Relaxed structures: Cs3RbK2Bi2

In Cs3RbK2Bi2, every Cs atom was replaced by Na, Hg or Fr. Each began in the structure of Cs3RbK2Bi2, and the atoms and the lattice relaxed within its symmetry.

Cs3RbK2Bi2 (P3m1), relaxed in r2SCAN (VASP):
{"group": "P3m1", "cell": {"a": 6.347, "c": 12.071}, "sites": [["Bi", "1a", 0, 0, 0.6717], ["Bi", "1b", "1/3", "2/3", 0.1635], ["Cs", "1a", 0, 0, 0.0015], ["Cs", "1a", 0, 0, 0.3324], ["Cs", "1b", "1/3", "2/3", 0.5034], ["K", "1c", "2/3", "1/3", 0.161], ["K", "1c", "2/3", "1/3", 0.6751], ["Rb", "1b", "1/3", "2/3", 0.8351]]}

Na3RbK2Bi2 (P3m1), relaxed in PBEsol (VASP):
{"group": "P3m1", "cell": {"a": 5.96, "c": 10.066}, "sites": [["Bi", "1a", 0, 0, 0.6682], ["Bi", "1b", "1/3", "2/3", 0.1893], ["K", "1c", "2/3", "1/3", 0.1794], ["K", "1c", "2/3", "1/3", 0.6181], ["Na", "1a", 0, 0, 0.0068], ["Na", "1a", 0, 0, 0.3498], ["Na", "1b", "1/3", "2/3", 0.4958], ["Rb", "1b", "1/3", "2/3", 0.8364]]}

Hg3RbK2Bi2 (P3m1), relaxed in PBEsol (VASP):
{"group": "P3m1", "cell": {"a": 5.441, "c": 10.913}, "sites": [["Bi", "1a", 0, 0, 0.6276], ["Bi", "1b", "1/3", "2/3", 0.2658], ["Hg", "1a", 0, 0, 0.0682], ["Hg", "1a", 0, 0, 0.3443], ["Hg", "1b", "1/3", "2/3", 0.5652], ["K", "1c", "2/3", "1/3", 0.1341], ["K", "1c", "2/3", "1/3", 0.4684], ["Rb", "1b", "1/3", "2/3", 0.8702]]}

Fr3RbK2Bi2 (P3m1), relaxed in PBEsol (VASP):
{"group": "P3m1", "cell": {"a": 6.284, "c": 12.098}, "sites": [["Bi", "1a", 0, 0, 0.6718], ["Bi", "1b", "1/3", "2/3", 0.1627], ["Fr", "1a", 0, 0, 0.3329], ["Fr", "1a", 0, 0, 0.9995], ["Fr", "1b", "1/3", "2/3", 0.5041], ["K", "1c", "2/3", "1/3", 0.161], ["K", "1c", "2/3", "1/3", 0.6756], ["Rb", "1b", "1/3", "2/3", 0.8361]]}

Fr3RbK2Bi2 (P3m1), held on the lattice of Cs3RbK2Bi2, relaxed in r2SCAN (VASP):
{"group": "P3m1", "cell": {"a": 6.346, "c": 12.074}, "sites": [["Bi", "1a", 0, 0, 0.6727], ["Bi", "1b", "1/3", "2/3", 0.1619], ["Fr", "1a", 0, 0, 0.3328], ["Fr", "1a", 0, 0, 0.9998], ["Fr", "1b", "1/3", "2/3", 0.5045], ["K", "1c", "2/3", "1/3", 0.1601], ["K", "1c", "2/3", "1/3", 0.676], ["Rb", "1b", "1/3", "2/3", 0.8359]]}

Fr3RbK2Bi2 (P3m1), held on the lattice of Cs3RbK2Bi2, relaxed in PBEsol (VASP):
{"group": "P3m1", "cell": {"a": 6.267, "c": 11.852}, "sites": [["Bi", "1a", 0, 0, 0.6714], ["Bi", "1b", "1/3", "2/3", 0.1627], ["Fr", "1a", 0, 0, 0.3336], ["Fr", "1a", 0, 0, 0.9998], ["Fr", "1b", "1/3", "2/3", 0.5036], ["K", "1c", "2/3", "1/3", 0.1613], ["K", "1c", "2/3", "1/3", 0.6754], ["Rb", "1b", "1/3", "2/3", 0.8361]]}
